Relaxed structures: TiRh2Zn

In TiRh2Zn, every Zn atom was replaced by Li, Al or In. Each began in the structure of TiRh2Zn, and the atoms and the lattice relaxed within its symmetry.

TiRh2Zn (P4/mmm), relaxed in PBEsol (our DFT code):
{"group": "P4/mmm", "cell": {"a": 3.059, "c": 5.868}, "sites": [["Rh", "2h", 0.5, 0.5, 0.2482], ["Ti", "1a", 0, 0, 0], ["Zn", "1b", 0, 0, 0.5]]}

TiRh2Zn (P4/mmm), relaxed in LDA (Quantum ESPRESSO):
{"group": "P4/mmm", "cell": {"a": 3.036, "c": 5.802}, "sites": [["Rh", "2h", 0.5, 0.5, 0.2488], ["Ti", "1a", 0, 0, 0], ["Zn", "1b", 0, 0, 0.5]]}

TiRh2Zn (P4/mmm), relaxed in r2SCAN+rVV10 (VASP):
{"group": "P4/mmm", "cell": {"a": 3.069, "c": 5.901}, "sites": [["Rh", "2h", 0.5, 0.5, 0.2482], ["Ti", "1a", 0, 0, 0], ["Zn", "1b", 0, 0, 0.5]]}

TiRh2Zn (P4/mmm), relaxed in MS-PBEl (VASP):
{"group": "P4/mmm", "cell": {"a": 3.077, "c": 5.916}, "sites": [["Rh", "2h", 0.5, 0.5, 0.2484], ["Ti", "1a", 0, 0, 0], ["Zn", "1b", 0, 0, 0.5]]}

TiRh2Zn (P4/mmm), relaxed in HSE06 (our DFT code):
{"group": "P4/mmm", "cell": {"a": 3.059, "c": 5.943}, "sites": [["Rh", "2h", 0.5, 0.5, 0.2447], ["Ti", "1a", 0, 0, 0], ["Zn", "1b", 0, 0, 0.5]]}

TiRh2Zn (P4/mmm), relaxed in HSEsol (our DFT code):
{"group": "P4/mmm", "cell": {"a": 3.035, "c": 5.883}, "sites": [["Rh", "2h", 0.5, 0.5, 0.2457], ["Ti", "1a", 0, 0, 0], ["Zn", "1b", 0, 0, 0.5]]}

TiRh2Li (P4/mmm), relaxed in PBEsol (our DFT code):
{"group": "P4/mmm", "cell": {"a": 3.011, "c": 5.792}, "sites": [["Li", "1b", 0, 0, 0.5], ["Rh", "2h", 0.5, 0.5, 0.2545], ["Ti", "1a", 0, 0, 0]]}

TiRh2Li (P4/mmm), relaxed in LDA (Quantum ESPRESSO):
{"group": "P4/mmm", "cell": {"a": 2.986, "c": 5.723}, "sites": [["Li", "1b", 0, 0, 0.5], ["Rh", "2h", 0.5, 0.5, 0.2555], ["Ti", "1a", 0, 0, 0]]}

TiRh2Li (P4/mmm), relaxed in r2SCAN+rVV10 (VASP):
{"group": "P4/mmm", "cell": {"a": 3.025, "c": 5.817}, "sites": [["Li", "1b", 0, 0, 0.5], ["Rh", "2h", 0.5, 0.5, 0.255], ["Ti", "1a", 0, 0, 0]]}

TiRh2Li (P4/mmm), relaxed in MS-PBEl (VASP):
{"group": "P4/mmm", "cell": {"a": 3.031, "c": 5.833}, "sites": [["Li", "1b", 0, 0, 0.5], ["Rh", "2h", 0.5, 0.5, 0.2555], ["Ti", "1a", 0, 0, 0]]}

TiRh2Li (P4/mmm), relaxed in HSE06 (our DFT code):
{"group": "P4/mmm", "cell": {"a": 3.019, "c": 5.818}, "sites": [["Li", "1b", 0, 0, 0.5], ["Rh", "2h", 0.5, 0.5, 0.2517], ["Ti", "1a", 0, 0, 0]]}

TiRh2Li (P4/mmm), relaxed in HSEsol (our DFT code):
{"group": "P4/mmm", "cell": {"a": 2.994, "c": 5.765}, "sites": [["Li", "1b", 0, 0, 0.5], ["Rh", "2h", 0.5, 0.5, 0.2524], ["Ti", "1a", 0, 0, 0]]}

TiRh2Al (P4/mmm), relaxed in LDA (Quantum ESPRESSO):
{"group": "P4/mmm", "cell": {"a": 3.054, "c": 5.822}, "sites": [["Al", "1b", 0, 0, 0.5], ["Rh", "2h", 0.5, 0.5, 0.252], ["Ti", "1a", 0, 0, 0]]}

TiRh2Al (P4/mmm), relaxed in r2SCAN+rVV10 (VASP):
{"group": "P4/mmm", "cell": {"a": 3.095, "c": 5.867}, "sites": [["Al", "1b", 0, 0, 0.5], ["Rh", "2h", 0.5, 0.5, 0.2513], ["Ti", "1a", 0, 0, 0]]}

TiRh2Al (P4/mmm), relaxed in MS-PBEl (VASP):
{"group": "P4/mmm", "cell": {"a": 3.109, "c": 5.871}, "sites": [["Al", "1b", 0, 0, 0.5], ["Rh", "2h", 0.5, 0.5, 0.2513], ["Ti", "1a", 0, 0, 0]]}

TiRh2Al (P4/mmm), relaxed in HSE06 (our DFT code):
{"group": "P4/mmm", "cell": {"a": 3.099, "c": 5.822}, "sites": [["Al", "1b", 0, 0, 0.5], ["Rh", "2h", 0.5, 0.5, 0.2503], ["Ti", "1a", 0, 0, 0]]}

TiRh2Al (P4/mmm), relaxed in HSEsol (our DFT code):
{"group": "P4/mmm", "cell": {"a": 3.077, "c": 5.784}, "sites": [["Al", "1b", 0, 0, 0.5], ["Rh", "2h", 0.5, 0.5, 0.2499], ["Ti", "1a", 0, 0, 0]]}

TiRh2In (P4/mmm), relaxed in PBEsol (our DFT code):
{"group": "P4/mmm", "cell": {"a": 3.178, "c": 6.087}, "sites": [["In", "1b", 0, 0, 0.5], ["Rh", "2h", 0.5, 0.5, 0.2324], ["Ti", "1a", 0, 0, 0]]}

TiRh2In (P4/mmm), relaxed in LDA (Quantum ESPRESSO):
{"group": "P4/mmm", "cell": {"a": 3.152, "c": 6.024}, "sites": [["In", "1b", 0, 0, 0.5], ["Rh", "2h", 0.5, 0.5, 0.2329], ["Ti", "1a", 0, 0, 0]]}

TiRh2In (P4/mmm), relaxed in r2SCAN+rVV10 (VASP):
{"group": "P4/mmm", "cell": {"a": 3.191, "c": 6.113}, "sites": [["In", "1b", 0, 0, 0.5], ["Rh", "2h", 0.5, 0.5, 0.2327], ["Ti", "1a", 0, 0, 0]]}

TiRh2In (P4/mmm), relaxed in MS-PBEl (VASP):
{"group": "P4/mmm", "cell": {"a": 3.203, "c": 6.107}, "sites": [["In", "1b", 0, 0, 0.5], ["Rh", "2h", 0.5, 0.5, 0.2333], ["Ti", "1a", 0, 0, 0]]}

TiRh2In (P4/mmm), relaxed in HSE06 (our DFT code):
{"group": "P4/mmm", "cell": {"a": 3.185, "c": 6.107}, "sites": [["In", "1b", 0, 0, 0.5], ["Rh", "2h", 0.5, 0.5, 0.2316], ["Ti", "1a", 0, 0, 0]]}

TiRh2In (P4/mmm), relaxed in HSEsol (our DFT code):
{"group": "P4/mmm", "cell": {"a": 3.16, "c": 6.048}, "sites": [["In", "1b", 0, 0, 0.5], ["Rh", "2h", 0.5, 0.5, 0.2323], ["Ti", "1a", 0, 0, 0]]}

TiRh2Li (P4/mmm), held on the lattice of TiRh2Zn, relaxed in r2SCAN (our DFT code):
{"group": "P4/mmm", "cell": {"a": 3.072, "c": 5.908}, "sites": [["Li", "1b", 0, 0, 0.5], ["Rh", "2h", 0.5, 0.5, 0.2503], ["Ti", "1a", 0, 0, 0]]}

TiRh2Li (P4/mmm), held on the lattice of TiRh2Zn, relaxed in PBEsol (our DFT code):
{"group": "P4/mmm", "cell": {"a": 3.059, "c": 5.868}, "sites": [["Li", "1b", 0, 0, 0.5], ["Rh", "2h", 0.5, 0.5, 0.2508], ["Ti", "1a", 0, 0, 0]]}

TiRh2Li (P4/mmm), held on the lattice of TiRh2Zn, relaxed in LDA (Quantum ESPRESSO):
{"group": "P4/mmm", "cell": {"a": 3.036, "c": 5.802}, "sites": [["Li", "1b", 0, 0, 0.5], ["Rh", "2h", 0.5, 0.5, 0.2518], ["Ti", "1a", 0, 0, 0]]}

TiRh2Li (P4/mmm), held on the lattice of TiRh2Zn, relaxed in r2SCAN+rVV10 (VASP):
{"group": "P4/mmm", "cell": {"a": 3.069, "c": 5.902}, "sites": [["Li", "1b", 0, 0, 0.5], ["Rh", "2h", 0.5, 0.5, 0.2513], ["Ti", "1a", 0, 0, 0]]}

TiRh2Li (P4/mmm), held on the lattice of TiRh2Zn, relaxed in MS-PBEl (VASP):
{"group": "P4/mmm", "cell": {"a": 3.077, "c": 5.916}, "sites": [["Li", "1b", 0, 0, 0.5], ["Rh", "2h", 0.5, 0.5, 0.2515], ["Ti", "1a", 0, 0, 0]]}

TiRh2Li (P4/mmm), held on the lattice of TiRh2Zn, relaxed in HSE06 (our DFT code):
{"group": "P4/mmm", "cell": {"a": 3.059, "c": 5.944}, "sites": [["Li", "1b", 0, 0, 0.5], ["Rh", "2h", 0.5, 0.5, 0.2466], ["Ti", "1a", 0, 0, 0]]}

TiRh2Li (P4/mmm), held on the lattice of TiRh2Zn, relaxed in HSEsol (our DFT code):
{"group": "P4/mmm", "cell": {"a": 3.035, "c": 5.883}, "sites": [["Li", "1b", 0, 0, 0.5], ["Rh", "2h", 0.5, 0.5, 0.2475], ["Ti", "1a", 0, 0, 0]]}
